Relaxed structures: Hg4Cr2As3I3

In Hg4Cr2As3I3, the spins of the Cr atoms were started parallel, alternating in sign from one plane of Cr to the next, or absent. Indices refer to the conventional cell of the ordered crystal (Pm). The atoms, the lattice and the sizes of the moments relaxed in each state.

Hg4Cr2As3I3 (Pm), spins ferromagnetic, unstable to distortion according to a learned potential, relaxed in PBEsol (VASP):
{"group": "Pm", "cell": {"a": 7.601, "b": 4.518, "c": 10.521, "beta": 91.73}, "sites": [["As", "1a", 0.3447, 0, 0.8876], ["As", "1a", 0.9939, 0, 0.2786], ["As", "1b", 0.1992, 0.5, 0.6353], ["Cr", "1a", 0.3129, 0, 0.6571], ["Cr", "1b", 0.8792, 0.5, 0.6518], ["Hg", "1a", 0.112, 0, 0.0552], ["Hg", "1a", 0.664, 0, 0.257], ["Hg", "1b", 0.0478, 0.5, 0.4033], ["Hg", "1b", 0.4872, 0.5, 0.9289], ["I", "1a", 0.6638, 0, 0.5877], ["I", "1b", 0.4234, 0.5, 0.2491], ["I", "1b", 0.8718, 0.5, 0.9085]]}

Hg4Cr2As3I3 (Pm), spins alternating (010) planes, relaxed in PBEsol (VASP):
{"group": "Pm", "cell": {"a": 7.82, "b": 4.328, "c": 10.521, "beta": 101.13}, "sites": [["As", "1a", 0.68, 0, 0.1448], ["As", "1a", 0.877, 0, 0.7106], ["As", "1b", 0.9487, 0.5, 0.343], ["Cr", "1a", 0.8206, 0, 0.3705], ["Cr", "1b", 0.2598, 0.5, 0.3039], ["Hg", "1a", 0.2075, 0, 0.7589], ["Hg", "1a", 0.8132, 0, 0.9426], ["Hg", "1b", 0.5035, 0.5, 0.1159], ["Hg", "1b", 0.864, 0.5, 0.571], ["I", "1a", 0.4476, 0, 0.416], ["I", "1b", 0.1193, 0.5, 0.0476], ["I", "1b", 0.4586, 0.5, 0.7752]]}

Hg4Cr2As3I3 (Pm), no spin, relaxed in PBEsol (VASP):
{"group": "Pm", "cell": {"a": 7.461, "b": 4.02, "c": 10.693, "beta": 91.09}, "sites": [["As", "1a", 0.3456, 0, 0.1357], ["As", "1a", 0.9422, 0, 0.749], ["As", "1b", 0.2135, 0.5, 0.3562], ["Cr", "1a", 0.3661, 0, 0.3427], ["Cr", "1b", 0.9054, 0.5, 0.3546], ["Hg", "1a", 0.1138, 0, 0.9537], ["Hg", "1a", 0.6157, 0, 0.8286], ["Hg", "1b", 0.0032, 0.5, 0.5943], ["Hg", "1b", 0.4928, 0.5, 0.0004], ["I", "1a", 0.705, 0, 0.4118], ["I", "1b", 0.4223, 0.5, 0.653], ["I", "1b", 0.8744, 0.5, 0.12]]}
